Relaxed structures from a DFT study of As on O's site in Ga2O3 (R-3c)

They can include metastable forms, forms that only their symmetry keeps from distorting, and reference structures, such as a clean host or a free molecule. Many lattices were held, and may come from another functional.

A supercell with the defect (1 As, 32 Ga and 47 O atoms, charge -1), relaxed in r2SCAN:
80
Lattice="-4.9964 -8.6539 0 -9.9927 0 0 -4.9964 -2.8846 -8.9768" pbc="T T T"
Ga -14.973 -8.654 -8.694
Ga -10.004 -8.606 -8.704
Ga -12.487 -4.316 -8.661
Ga -7.494 -4.32 -8.716
O -9.046 -10.033 -8.003
O -14.266 -4.523 -7.952
O -11.64 -2.741 -7.955
O -13.993 -10.092 -7.862
O -11.744 -8.766 -7.887
O -16.711 -8.711 -7.851
O -14.236 -7.101 -7.86
O -9.229 -7.049 -7.868
O -6.518 -5.761 -7.896
O -9.214 -4.456 -7.877
O -6.754 -2.744 -7.885
O -11.512 -5.755 -7.825
Ga -5.027 -2.842 -7.175
Ga -12.5 -7.226 -7.034
Ga -7.493 -7.12 -7.027
Ga -9.96 -2.902 -7.039
Ga -9.959 -5.81 -6.459
Ga -12.504 -10.089 -6.429
Ga -17.277 -9.833 -6.431
Ga -14.989 -5.744 -6.442
O -15.586 -10.184 -5.625
O -10.835 -10.144 -5.612
O -13.242 -8.542 -5.6
O -8.261 -8.392 -5.614
O -15.959 -7.206 -5.611
O -10.963 -7.216 -5.608
O -13.257 -6.035 -5.61
O -8.243 -5.885 -5.619
O -5.84 -4.279 -5.613
O -10.589 -4.243 -5.595
As -13.389 -2.882 -5.603
O -8.452 -2.884 -5.609
Ga -9.992 -8.678 -4.779
Ga -14.957 -8.614 -4.761
Ga -12.281 -4.594 -4.798
Ga -7.507 -4.333 -4.792
Ga -12.49 -7.303 -4.193
Ga -7.504 -7.196 -4.187
Ga -9.961 -2.865 -4.18
Ga -5.025 -2.923 -4.037
O -6.517 -8.665 -3.395
O -14.224 -7.369 -3.352
O -9.238 -7.316 -3.361
O -11.718 -5.706 -3.369
O -8.997 -4.329 -3.36
O -11.515 -8.661 -3.325
O -6.75 -5.651 -3.334
O -11.638 -3.02 -3.261
O -6.753 -3.019 -3.335
O -9.217 -1.307 -3.342
O -4.276 -1.239 -3.264
O -4.051 -4.39 -3.216
Ga -2.495 -1.449 -2.558
Ga -9.978 -5.766 -2.528
Ga -5.01 -5.815 -2.514
Ga -7.495 -1.446 -2.503
Ga -12.515 -4.316 -1.951
Ga -14.993 -8.672 -1.947
Ga -9.991 -8.638 -1.917
Ga -7.492 -4.338 -1.946
O -5.778 -7.091 -1.167
O -13.256 -8.802 -1.12
O -8.243 -8.762 -1.11
O -10.757 -7.065 -1.119
O -13.445 -5.768 -1.121
O -8.481 -5.769 -1.121
O -10.754 -4.475 -1.126
O -5.776 -4.449 -1.076
O -8.244 -2.777 -1.133
O -3.265 -2.738 -1.123
O -5.988 -1.45 -1.115
O -10.985 -1.431 -1.124
Ga -12.516 -7.221 -0.295
Ga -7.492 -7.2 -0.297
Ga -9.99 -2.898 -0.325
Ga -5 -2.865 -0.296

A supercell with the defect (1 As, 64 Ga and 95 O atoms, charge -1), relaxed in r2SCAN:
160
Lattice="9.9927 -5.7693 -4.4884 0 11.5386 -4.4884 9.9927 5.7693 4.4884" pbc="T T T"
Ga 9.962 5.828 -7.19
Ga 9.973 2.908 -6.442
Ga 7.461 7.237 -6.433
Ga 12.711 7.472 -6.432
O 8.996 1.436 -5.61
O 11.723 2.618 -5.613
O 9.13 4.368 -5.596
O 6.494 5.769 -5.611
As 11.582 5.769 -5.611
O 4.238 7.082 -5.602
O 14.404 7.132 -5.624
O 9.13 7.17 -5.624
O 6.703 8.811 -5.631
O 11.723 8.921 -5.608
O 14.022 10.107 -5.598
Ga 9.978 0.009 -4.79
Ga 12.711 4.067 -4.789
Ga 7.46 4.301 -4.788
Ga 9.973 8.63 -4.779
Ga 4.984 8.669 -4.797
Ga 15.044 8.699 -4.749
Ga 9.958 -2.84 -4.239
Ga 7.478 1.437 -4.184
Ga 12.458 1.36 -4.201
Ga 5 5.775 -4.199
Ga 15.023 5.789 -4.176
Ga 2.501 10.111 -4.19
Ga 7.503 10.097 -4.209
Ga 12.483 10.108 -4.182
Ga 17.51 10.083 -4.205
Ga 9.961 5.709 -4.033
O 10.939 -4.254 -3.54
O 0.72 9.901 -3.468
O 3.35 11.681 -3.475
O 8.22 -2.99 -3.413
O 13.261 -2.936 -3.372
O 10.732 -1.291 -3.375
O 8.462 0 -3.366
O 13.49 0 -3.366
O 5.742 1.307 -3.358
O 10.732 1.291 -3.358
O 13.261 2.936 -3.36
O 3.267 3.024 -3.373
O 5.972 4.328 -3.37
O 15.985 4.32 -3.356
O 3.263 5.64 -3.369
O 18.246 5.638 -3.36
O 5.774 7.338 -3.374
O 13.476 8.648 -3.372
O 18.457 8.631 -3.383
O 3.483 8.659 -3.361
O 5.774 9.953 -3.387
O 10.747 9.993 -3.365
O 15.767 9.969 -3.359
O 8.253 11.669 -3.372
O 13.256 11.667 -3.363
O 18.22 11.677 -3.404
O 10.977 12.977 -3.351
O 15.964 12.98 -3.363
O 8.22 2.989 -3.319
O 8.227 5.631 -3.329
O 13.343 5.627 -3.257
O 10.713 7.406 -3.265
O 15.767 7.354 -3.345
O 8.465 8.677 -3.349
O 10.939 4.254 -3.193
Ga 2.49 7.2 -2.55
Ga 5.031 11.519 -2.557
Ga 7.478 -1.437 -2.548
Ga 12.457 -1.36 -2.532
Ga 9.958 2.84 -2.493
Ga 4.995 2.883 -2.546
Ga 15.005 2.878 -2.519
Ga 7.518 7.224 -2.528
Ga 12.494 7.196 -2.542
Ga 17.496 7.21 -2.524
Ga 9.99 11.541 -2.54
Ga 14.993 11.533 -2.534
Ga 2.512 4.316 -1.963
Ga 17.484 4.33 -1.957
Ga 5.051 8.608 -1.984
Ga 4.982 0.012 -1.945
Ga 9.978 -0.009 -1.943
Ga 15.004 -0.004 -1.945
Ga 7.489 4.319 -1.934
Ga 12.457 4.328 -1.93
Ga 14.976 8.639 -1.935
Ga 10.009 8.666 -1.925
Ga 7.503 12.987 -1.948
Ga 12.493 12.973 -1.947
O 1.523 2.897 -1.178
O 4.011 -1.447 -1.148
O 8.996 -1.436 -1.123
O 6.726 -0.117 -1.128
O 11.734 -0.078 -1.133
O 16.731 -0.127 -1.125
O 4.222 1.599 -1.133
O 9.232 1.56 -1.107
O 14.243 1.562 -1.119
O 6.506 2.881 -1.116
O 11.516 2.872 -1.066
O 16.498 2.888 -1.128
O 4.251 4.207 -1.125
O 9.201 4.186 -1.066
O 14.215 4.17 -1.111
O 19.224 4.209 -1.137
O 1.741 5.847 -1.111
O 6.738 5.896 -1.119
O 11.73 5.911 -1.1
O 16.718 5.886 -1.116
O 4.029 7.2 -1.134
O 9.012 7.211 -1.103
O 14.004 7.216 -1.097
O 6.766 8.506 -1.119
O 11.751 8.536 -1.1
O 16.696 8.496 -1.102
O 4.411 10.176 -1.109
O 9.243 10.23 -1.115
O 14.23 10.226 -1.131
O 6.562 11.538 -1.122
O 11.516 11.538 -1.122
O 9.243 12.847 -1.129
O 11.751 14.54 -1.144
O 6.766 14.571 -1.126
Ga 2.465 1.44 -0.314
Ga 7.491 1.439 -0.287
Ga 17.482 1.449 -0.311
Ga 12.505 1.453 -0.281
Ga 5.011 5.773 -0.299
Ga 9.99 5.761 -0.289
Ga 14.975 5.757 -0.299
Ga 7.503 10.09 -0.297
Ga 12.494 10.103 -0.297
Ga 10.009 14.411 -0.319
Ga 5.012 2.891 0.274
Ga 10.002 2.883 0.317
Ga 14.988 2.886 0.302
Ga 7.505 7.21 0.3
Ga 12.491 7.219 0.296
Ga 9.99 11.535 0.296
O 5.993 1.448 1.111
O 8.258 2.748 1.13
O 13.26 2.745 1.129
O 5.763 4.458 1.12
O 10.751 4.458 1.128
O 15.735 4.462 1.114
O 8.476 5.769 1.122
O 13.467 5.769 1.122
O 5.763 7.081 1.124
O 10.751 7.08 1.117
O 8.258 8.79 1.114
O 10.977 10.099 1.107
O 10.747 13.084 1.121
Ga 7.505 4.328 1.945
Ga 12.491 4.319 1.949
Ga 10.002 8.655 1.928
Ga 9.99 5.777 2.533
O 9.012 4.327 3.347
O 11.73 5.627 3.345
O 9.201 7.352 3.311

A supercell with the defect (1 As, 32 Ga and 47 O atoms, charge -1), relaxed in HSE06:
80
Lattice="-4.9859 -8.6358 0 -9.9717 0 0 -4.9859 -2.8786 -8.9693" pbc="T T T"
Ga -14.946 -8.639 -8.683
Ga -9.986 -8.586 -8.694
Ga -7.479 -4.313 -8.707
Ga -12.463 -4.31 -8.648
O -9.035 -10.011 -8.005
O -13.968 -10.072 -7.853
O -11.722 -8.746 -7.883
O -14.209 -7.092 -7.856
O -9.21 -7.036 -7.86
O -6.509 -5.749 -7.89
O -14.236 -4.517 -7.95
O -9.195 -4.446 -7.873
O -11.62 -2.742 -7.946
O -6.738 -2.743 -7.88
O -16.677 -8.696 -7.837
O -11.492 -5.746 -7.821
Ga -5.017 -2.833 -7.181
Ga -12.478 -7.212 -7.036
Ga -7.477 -7.103 -7.023
Ga -9.942 -2.9 -7.039
Ga -9.939 -5.803 -6.451
Ga -12.481 -10.069 -6.416
Ga -17.238 -9.808 -6.417
Ga -14.959 -5.73 -6.432
O -15.556 -10.161 -5.615
O -10.816 -10.116 -5.614
O -13.217 -8.526 -5.595
O -8.245 -8.376 -5.604
O -15.924 -7.192 -5.607
O -10.939 -7.203 -5.604
O -13.229 -6.024 -5.611
O -8.229 -5.873 -5.616
O -5.832 -4.28 -5.602
O -10.569 -4.239 -5.597
As -13.372 -2.878 -5.599
O -8.435 -2.879 -5.605
Ga -9.973 -8.665 -4.782
Ga -14.927 -8.593 -4.761
Ga -12.251 -4.592 -4.805
Ga -7.495 -4.326 -4.796
Ga -12.464 -7.292 -4.188
Ga -7.493 -7.182 -4.177
Ga -9.943 -2.857 -4.172
Ga -5.016 -2.924 -4.022
O -6.507 -8.647 -3.392
O -14.194 -7.354 -3.352
O -9.222 -7.297 -3.357
O -11.695 -5.694 -3.375
O -8.983 -4.32 -3.36
O -11.495 -8.645 -3.323
O -6.738 -5.644 -3.329
O -11.617 -3.01 -3.262
O -6.738 -3.011 -3.332
O -9.198 -1.308 -3.338
O -4.267 -1.236 -3.259
O -4.051 -4.384 -3.205
Ga -2.492 -1.446 -2.562
Ga -9.961 -5.753 -2.53
Ga -5.002 -5.808 -2.516
Ga -7.481 -1.445 -2.504
Ga -14.963 -8.657 -1.942
Ga -9.97 -8.621 -1.913
Ga -12.494 -4.306 -1.948
Ga -7.478 -4.331 -1.942
O -5.769 -7.08 -1.171
O -13.233 -8.785 -1.12
O -8.229 -8.741 -1.108
O -10.739 -7.054 -1.117
O -13.414 -5.758 -1.12
O -8.464 -5.758 -1.121
O -10.736 -4.465 -1.127
O -5.767 -4.438 -1.072
O -8.23 -2.777 -1.135
O -3.262 -2.734 -1.122
O -10.961 -1.43 -1.125
O -5.975 -1.448 -1.114
Ga -12.495 -7.21 -0.298
Ga -7.478 -7.185 -0.301
Ga -9.97 -2.894 -0.329
Ga -4.991 -2.858 -0.301

A supercell with the defect (1 As, 32 Ga and 47 O atoms, charge -1), relaxed in PBEsol:
80
Lattice="-5.0039 -8.667 0 -10.0078 0 0 -5.0039 -2.889 -8.9679" pbc="T T T"
Ga -14.997 -8.668 -8.678
Ga -10.02 -8.621 -8.688
Ga -7.508 -4.328 -8.702
Ga -12.509 -4.323 -8.639
O -9.056 -10.046 -7.99
O -14.015 -10.109 -7.855
O -11.765 -8.782 -7.88
O -14.261 -7.111 -7.853
O -9.246 -7.058 -7.861
O -6.527 -5.769 -7.89
O -14.29 -4.533 -7.943
O -9.231 -4.465 -7.87
O -11.665 -2.744 -7.943
O -6.769 -2.748 -7.878
O -16.739 -8.723 -7.846
O -11.53 -5.766 -7.818
Ga -5.043 -2.845 -7.173
Ga -12.522 -7.238 -7.037
Ga -7.505 -7.128 -7.028
Ga -9.978 -2.909 -7.041
Ga -12.526 -10.105 -6.413
Ga -17.306 -9.846 -6.426
Ga -15.012 -5.751 -6.428
Ga -9.976 -5.822 -6.445
O -15.612 -10.204 -5.62
O -10.85 -10.168 -5.609
O -13.264 -8.556 -5.595
O -8.274 -8.404 -5.607
O -15.986 -7.215 -5.605
O -10.984 -7.231 -5.603
O -13.277 -6.05 -5.608
O -8.256 -5.897 -5.615
O -10.606 -4.251 -5.591
O -5.849 -4.28 -5.609
As -13.416 -2.887 -5.593
O -8.47 -2.889 -5.604
Ga -10.008 -8.697 -4.784
Ga -14.983 -8.627 -4.766
Ga -12.299 -4.609 -4.798
Ga -7.521 -4.342 -4.798
Ga -12.51 -7.32 -4.182
Ga -7.518 -7.208 -4.175
Ga -9.98 -2.869 -4.168
Ga -5.04 -2.932 -4.022
O -6.527 -8.678 -3.393
O -9.256 -7.329 -3.358
O -11.74 -5.717 -3.365
O -9.011 -4.336 -3.359
O -11.532 -8.678 -3.323
O -14.248 -7.384 -3.348
O -6.764 -5.658 -3.331
O -11.662 -3.027 -3.263
O -6.768 -3.026 -3.332
O -9.235 -1.309 -3.338
O -4.286 -1.238 -3.261
O -4.055 -4.403 -3.218
Ga -2.502 -1.453 -2.568
Ga -9.994 -5.775 -2.535
Ga -5.019 -5.826 -2.52
Ga -7.51 -1.45 -2.507
Ga -15.019 -8.687 -1.937
Ga -10.006 -8.652 -1.906
Ga -12.537 -4.324 -1.942
Ga -7.506 -4.346 -1.936
O -5.786 -7.102 -1.166
O -13.279 -8.819 -1.118
O -8.255 -8.778 -1.111
O -10.775 -7.077 -1.117
O -13.468 -5.778 -1.12
O -8.498 -5.779 -1.121
O -10.771 -4.485 -1.128
O -5.785 -4.458 -1.076
O -8.256 -2.782 -1.132
O -3.273 -2.742 -1.125
O -6.002 -1.452 -1.112
O -11.006 -1.435 -1.125
Ga -12.538 -7.234 -0.305
Ga -7.505 -7.212 -0.306
Ga -10.006 -2.904 -0.334
Ga -5.011 -2.87 -0.305
